Relaxed structures: Sc5Ge3

One point defect at a time was put into Sc5Ge3: Sc vacancy (11-fold site); Ge vacancy (9-fold site); H interstitial. The perfect cell has 32 atoms. Its lattice was held, and the atoms relaxed.

Sc5Ge3 (Fmmm), relaxed in r2SCAN:
{"group": "Fmmm", "cell": {"a": 10.218, "b": 10.218, "c": 12.386}, "sites": [["Ge", "8f", 0.25, 0.25, 0.25], ["Ge", "8g", 0.1426, 0, 0], ["Ge", "8h", 0, 0.1427, 0.5], ["Sc", "8e", 0.25, 0.25, 0], ["Sc", "16m", 0, 0.1588, 0.1465], ["Sc", "16n", 0.159, 0, 0.3536]]}

Sc5Ge3 (Fmmm), relaxed in PBEsol:
{"group": "Fmmm", "cell": {"a": 10.094, "b": 10.094, "c": 12.299}, "sites": [["Ge", "8f", 0.25, 0.25, 0.25], ["Ge", "8g", 0.1392, 0, 0], ["Ge", "8h", 0, 0.1391, 0.5], ["Sc", "8e", 0.25, 0.25, 0], ["Sc", "16m", 0, 0.1613, 0.1473], ["Sc", "16n", 0.1613, 0, 0.3526]]}

Sc5Ge3 (Fmmm), relaxed in r2SCAN+D3(BJ)-ATM:
{"group": "Fmmm", "cell": {"a": 10.177, "b": 10.177, "c": 12.32}, "sites": [["Ge", "8f", 0.25, 0.25, 0.25], ["Ge", "8g", 0.1423, 0, 0], ["Ge", "8h", 0, 0.1421, 0.5], ["Sc", "8e", 0.25, 0.25, 0], ["Sc", "16m", 0, 0.1592, 0.1467], ["Sc", "16n", 0.159, 0, 0.3531]]}

A neutral Sc vacancy (11-fold site) in Sc5Ge3 (Fmmm), 32-atom cell, relaxed in r2SCAN:
31
Lattice="-3.6127 3.6127 6.1928 3.6127 -3.6127 6.1928 7.2255 7.2255 0" pbc="T T T"
Sc 3.558 3.638 0.185
Sc 2.467 1.09 1.779
Sc 4.866 6.088 1.796
Ge 0.021 0.004 3.067
Ge 3.729 3.521 3.162
Sc 2.377 5.989 4.122
Sc 4.758 8.371 4.303
Sc 2.499 -1.114 4.375
Sc 1.212 2.455 4.377
Sc 6.02 4.707 4.431
Sc 4.796 1.183 4.47
Sc 0.002 0.002 6.133
Ge -1.039 2.574 6.126
Ge 1.049 4.662 6.124
Ge 4.576 6.218 6.147
Ge 2.605 8.189 6.147
Ge 4.64 -1.024 6.2
Ge 2.589 1.027 6.2
Ge 8.255 4.643 6.17
Ge 6.18 2.567 6.405
Sc 3.638 3.558 6.377
Sc 2.489 -1.124 7.956
Sc 1.09 2.467 7.972
Sc 6.088 4.866 7.989
Sc 2.452 6.065 8.024
Sc 4.773 8.385 7.983
Ge 0.004 0.021 9.26
Ge 3.521 3.729 9.354
Sc 2.455 1.212 10.569
Sc 4.707 6.02 10.623
Sc 0.002 0.002 12.326

A neutral Sc vacancy (11-fold site) in Sc5Ge3 (Fmmm), 32-atom cell, relaxed in PBEsol:
31
Lattice="-3.5687 3.5687 6.1496 3.5687 -3.5687 6.1496 7.1374 7.1374 0" pbc="T T T"
Sc 3.522 3.59 0.171
Sc 2.431 1.088 1.779
Sc 4.836 5.989 1.8
Ge 0.026 0.002 3.053
Ge 3.674 3.485 3.132
Sc 2.33 5.899 4.066
Sc 2.457 -1.112 4.336
Sc 1.235 2.394 4.34
Sc 4.706 8.275 4.264
Sc 4.752 1.184 4.423
Sc 5.94 4.663 4.388
Sc 0.005 0.003 6.097
Ge -0.997 2.571 6.067
Ge 1.014 4.583 6.072
Ge 8.125 4.557 6.134
Ge 4.496 6.16 6.094
Ge 2.591 8.065 6.094
Ge 4.553 -0.971 6.18
Ge 2.598 0.984 6.18
Sc 3.59 3.522 6.32
Ge 6.132 2.563 6.368
Sc 2.424 -1.145 7.933
Sc 1.088 2.431 7.928
Sc 5.989 4.836 7.95
Sc 4.73 8.299 7.929
Sc 2.408 5.977 7.975
Ge 0.002 0.026 9.202
Ge 3.485 3.674 9.281
Sc 2.394 1.235 10.49
Sc 4.663 5.94 10.537
Sc 0.003 0.005 12.246

A neutral Sc vacancy (11-fold site) in Sc5Ge3 (Fmmm), 32-atom cell, relaxed in r2SCAN+D3(BJ)-ATM:
31
Lattice="-3.5982 3.5982 6.16 3.5982 -3.5982 6.16 7.1964 7.1964 0" pbc="T T T"
Sc 3.545 3.622 0.181
Sc 2.457 1.088 1.775
Sc 4.849 6.059 1.792
Ge 0.021 0.002 3.052
Ge 3.71 3.509 3.143
Sc 2.364 5.962 4.084
Sc 2.487 -1.111 4.348
Sc 1.211 2.443 4.347
Sc 4.74 8.338 4.275
Sc 4.778 1.18 4.441
Sc 5.997 4.69 4.404
Sc 0.003 0.003 6.103
Ge -1.031 2.567 6.092
Ge 1.042 4.641 6.088
Ge 8.22 4.622 6.141
Ge 4.552 6.197 6.112
Ge 2.598 8.151 6.112
Ge 4.618 -1.012 6.172
Ge 2.586 1.02 6.172
Sc 3.622 3.545 6.341
Ge 6.154 2.555 6.378
Sc 2.478 -1.12 7.924
Sc 1.088 2.457 7.935
Sc 4.754 8.353 7.947
Sc 6.059 4.849 7.952
Sc 2.441 6.039 7.986
Ge 0.002 0.021 9.212
Ge 3.509 3.71 9.303
Sc 2.443 1.211 10.507
Sc 4.69 5.997 10.564
Sc 0.003 0.003 12.263

A neutral Ge vacancy (9-fold site) in Sc5Ge3 (Fmmm), 32-atom cell, relaxed in r2SCAN:
{"group": "Cmm2", "cell": {"a": 10.218, "b": 12.386, "c": 10.218}, "sites": [["Ge", "2a", 0, 0, 0.6072], ["Ge", "2a", 0, 0, 0.8944], ["Ge", "2b", 0, 0.5, 0.3897], ["Ge", "4c", 0.25, 0.25, 0], ["Ge", "4c", 0.25, 0.25, 0.4992], ["Ge", "4d", 0.1407, 0.5, 0.7516], ["Ge", "4d", 0.1483, 0, 0.2475], ["Sc", "4d", 0.2475, 0.5, 0.9996], ["Sc", "4d", 0.2497, 0, 0.5011], ["Sc", "4e", 0, 0.1446, 0.406], ["Sc", "4e", 0, 0.1474, 0.091], ["Sc", "4e", 0, 0.3515, 0.9071], ["Sc", "4e", 0, 0.3526, 0.5904], ["Sc", "8f", 0.1546, 0.3524, 0.2512], ["Sc", "8f", 0.1592, 0.1461, 0.7515]]}

A neutral Ge vacancy (9-fold site) in Sc5Ge3 (Fmmm), 32-atom cell, relaxed in PBEsol:
{"group": "Cmm2", "cell": {"a": 10.094, "b": 12.299, "c": 10.094}, "sites": [["Ge", "2a", 0, 0, 0.6112], ["Ge", "2a", 0, 0, 0.8913], ["Ge", "2b", 0, 0.5, 0.3883], ["Ge", "4c", 0.25, 0.25, 0.0003], ["Ge", "4c", 0.25, 0.25, 0.4994], ["Ge", "4d", 0.1369, 0.5, 0.751], ["Ge", "4d", 0.1446, 0, 0.2476], ["Sc", "4d", 0.2452, 0.5, 0.0006], ["Sc", "4d", 0.2496, 0, 0.5008], ["Sc", "4e", 0, 0.1455, 0.4083], ["Sc", "4e", 0, 0.1477, 0.0886], ["Sc", "4e", 0, 0.3492, 0.9075], ["Sc", "4e", 0, 0.3509, 0.5884], ["Sc", "8f", 0.156, 0.3521, 0.2517], ["Sc", "8f", 0.162, 0.1467, 0.7518]]}

A neutral Ge vacancy (9-fold site) in Sc5Ge3 (Fmmm), 32-atom cell, relaxed in r2SCAN+D3(BJ)-ATM:
{"group": "Cmm2", "cell": {"a": 10.177, "b": 12.32, "c": 10.177}, "sites": [["Ge", "2a", 0, 0, 0.6078], ["Ge", "2a", 0, 0, 0.894], ["Ge", "2b", 0, 0.5, 0.3897], ["Ge", "4c", 0.25, 0.25, 0.0001], ["Ge", "4c", 0.25, 0.25, 0.4993], ["Ge", "4d", 0.1402, 0.5, 0.7516], ["Ge", "4d", 0.1478, 0, 0.2475], ["Sc", "4d", 0.2469, 0.5, 0.9997], ["Sc", "4d", 0.2497, 0, 0.501], ["Sc", "4e", 0, 0.145, 0.4064], ["Sc", "4e", 0, 0.1477, 0.0908], ["Sc", "4e", 0, 0.3512, 0.9077], ["Sc", "4e", 0, 0.3522, 0.5903], ["Sc", "8f", 0.1544, 0.3523, 0.2508], ["Sc", "8f", 0.1593, 0.1464, 0.7515]]}

A neutral H interstitial in Sc5Ge3 (Fmmm), 32-atom cell, relaxed in r2SCAN:
{"group": "Amm2", "cell": {"a": 10.218, "b": 10.218, "c": 12.386}, "sites": [["Ge", "4c", 0.1418, 0, 0.2511], ["Ge", "4c", 0.3571, 0, 0.7518], ["Ge", "4d", 0, 0.1432, 0.7525], ["Ge", "4e", 0.5, 0.1415, 0.2528], ["Ge", "8f", 0.2515, 0.2487, 0.5021], ["H", "2b", 0.5, 0, 0.5022], ["Sc", "4c", 0.1576, 0, 0.6062], ["Sc", "4c", 0.1592, 0, 0.8985], ["Sc", "4c", 0.3398, 0, 0.3982], ["Sc", "4c", 0.3413, 0, 0.1059], ["Sc", "4d", 0, 0.1585, 0.3984], ["Sc", "4d", 0, 0.1594, 0.1052], ["Sc", "4e", 0.5, 0.1577, 0.8979], ["Sc", "4e", 0.5, 0.1599, 0.6064], ["Sc", "8f", 0.2501, 0.2497, 0.2521]]}

A neutral H interstitial in Sc5Ge3 (Fmmm), 32-atom cell, relaxed in PBEsol:
{"group": "Amm2", "cell": {"a": 10.094, "b": 10.094, "c": 12.299}, "sites": [["Ge", "4c", 0.1384, 0, 0.2513], ["Ge", "4c", 0.3605, 0, 0.752], ["Ge", "4d", 0, 0.1397, 0.7525], ["Ge", "4e", 0.5, 0.1384, 0.2525], ["Ge", "8f", 0.2513, 0.249, 0.5021], ["H", "2b", 0.5, 0, 0.502], ["Sc", "4c", 0.1601, 0, 0.6052], ["Sc", "4c", 0.1614, 0, 0.8995], ["Sc", "4c", 0.338, 0, 0.3996], ["Sc", "4c", 0.339, 0, 0.1052], ["Sc", "4d", 0, 0.1609, 0.3994], ["Sc", "4d", 0, 0.1617, 0.1043], ["Sc", "4e", 0.5, 0.16, 0.8988], ["Sc", "4e", 0.5, 0.1617, 0.6048], ["Sc", "8f", 0.25, 0.2498, 0.2521]]}

A neutral H interstitial in Sc5Ge3 (Fmmm), 32-atom cell, relaxed in r2SCAN+D3(BJ)-ATM:
{"group": "Amm2", "cell": {"a": 10.177, "b": 10.177, "c": 12.32}, "sites": [["Ge", "4c", 0.1413, 0, 0.2511], ["Ge", "4c", 0.3576, 0, 0.7518], ["Ge", "4d", 0, 0.1428, 0.7525], ["Ge", "4e", 0.5, 0.141, 0.2529], ["Ge", "8f", 0.2515, 0.2487, 0.5021], ["H", "2b", 0.5, 0, 0.5021], ["Sc", "4c", 0.1579, 0, 0.6059], ["Sc", "4c", 0.1594, 0, 0.8988], ["Sc", "4c", 0.3394, 0, 0.3985], ["Sc", "4c", 0.3411, 0, 0.1056], ["Sc", "4d", 0, 0.1587, 0.3988], ["Sc", "4d", 0, 0.1596, 0.1048], ["Sc", "4e", 0.5, 0.1578, 0.8983], ["Sc", "4e", 0.5, 0.1602, 0.606], ["Sc", "8f", 0.2501, 0.2497, 0.2521]]}
